Relaxed structures: Zr6NiTe2

The amount of Hf in Zr6NiTe2 was varied, by putting it in place of one Zr atom (14-fold site) in cells of 27, 18 and 9 atoms. In each cell the atoms and the lattice relaxed.

Zr6NiTe2 (P-62m), relaxed in LDA (VASP):
{"group": "P-62m", "cell": {"a": 7.597, "c": 3.636}, "sites": [["Ni", "1b", 0, 0, 0.5], ["Te", "2c", "1/3", "2/3", 0], ["Zr", "3f", 0, 0.2393, 0], ["Zr", "3g", 0, 0.5935, 0.5]]}

Zr6NiTe2 (P-62m), relaxed in r2SCAN (GPAW):
{"group": "P-62m", "cell": {"a": 7.704, "c": 3.714}, "sites": [["Ni", "1b", 0, 0, 0.5], ["Te", "2c", "1/3", "2/3", 0], ["Zr", "3f", 0, 0.2381, 0], ["Zr", "3g", 0, 0.5926, 0.5]]}

Hf substituting for Zr (14-fold site) in Zr6NiTe2 (P-62m), 5.56% Hf, relaxed in LDA (VASP):
27
Lattice="-3.7921 6.5732 3.6378 -3.7921 -6.5732 3.6378 7.5842 0 3.6378" pbc="T T T"
Ni 0.008 0 1.813
Te 3.794 -2.192 3.639
Zr -0.904 -1.574 3.641
Zr 1.817 0 3.627
Zr -0.904 1.574 3.641
Te 3.794 2.192 3.639
Zr -2.254 -3.905 5.456
Zr 1.539 -2.67 5.455
Zr -3.083 0 5.457
Ni 0.004 0 5.454
Zr 4.508 0 5.457
Zr 1.539 2.67 5.455
Zr -2.254 3.905 5.456
Zr 2.891 -4.999 7.276
Te -3.797 -2.183 7.275
Te 3.792 -2.19 7.274
Zr -0.907 -1.572 7.274
Hf -5.797 0 7.278
Zr 1.815 0 7.286
Zr -0.907 1.572 7.274
Te -3.797 2.183 7.275
Te 3.792 2.19 7.274
Zr 2.891 4.999 7.276
Zr 1.539 -2.666 9.097
Zr -3.08 0 9.094
Ni 0.008 0 9.099
Zr 1.539 2.666 9.097

Hf substituting for Zr (14-fold site) in Zr6NiTe2 (P-62m), 8.33% Hf, relaxed in LDA (VASP):
{"group": "Amm2", "cell": {"a": 7.273, "b": 13.145, "c": 7.579}, "sites": [["Hf", "2a", 0, 0, 0.7641], ["Ni", "4c", 0.2493, 0, 0.9987], ["Te", "4d", 0, 0.1659, 0.5004], ["Te", "4e", 0.5, 0.1668, 0.5], ["Zr", "2b", 0.5, 0, 0.7605], ["Zr", "4c", 0.25, 0, 0.4064], ["Zr", "4d", 0, 0.1198, 0.1188], ["Zr", "4e", 0.5, 0.1195, 0.1193], ["Zr", "8f", 0.2495, 0.203, 0.797]]}

Hf substituting for Zr (14-fold site) in Zr6NiTe2 (P-62m), 16.7% Hf, relaxed in LDA (VASP) (doubtful):
9
Lattice="0 0 -3.6325 3.783 -6.5694 0 -3.783 -6.5694 0" pbc="T T T"
Ni -3.763 -6.569 -1.816
Zr 0.705 -6.569 -1.816
Zr -2.247 -3.903 -1.816
Zr 1.536 -2.666 -1.816
Zr -0.898 -11.564 0
Te -0.003 -8.752 0
Hf -1.995 -6.569 0
Te -0.003 -4.387 0
Zr -0.898 -1.574 0

Hf substituting for Zr (14-fold site) in Zr6NiTe2 (P-62m), 16.7% Hf, relaxed in r2SCAN (GPAW):
9
Lattice="0 0 -3.7111 3.838 -6.6602 0 -3.838 -6.6602 0" pbc="T T T"
Zr -2.275 -9.368 -1.856
Ni -3.825 -6.66 -1.856
Zr 0.708 -6.66 -1.856
Zr -2.275 -3.953 -1.856
Zr -0.907 -11.731 0
Te -0.002 -8.873 0
Hf -2.03 -6.66 0
Te -0.002 -4.447 0
Zr -0.907 -1.589 0
